Relaxed structures: Ge

In pure Ge at 8 GPa, every Ge atom was replaced by Si or Sn. Each began in the structure of Ge, and the atoms and the lattice relaxed at 8 GPa within its symmetry.

Ge (Fd-3m), at 8 GPa, relaxed in PBEsol (GPAW):
{"group": "Fd-3m", "origin": 2, "cell": {"a": 5.513}, "sites": [["Ge", "8b", 0.125, 0.125, 0.625]]}

Sn (Fd-3m), at 8 GPa, relaxed in PBEsol (GPAW):
{"group": "Fd-3m", "origin": 2, "cell": {"a": 6.234}, "sites": [["Sn", "8b", 0.125, 0.125, 0.625]]}
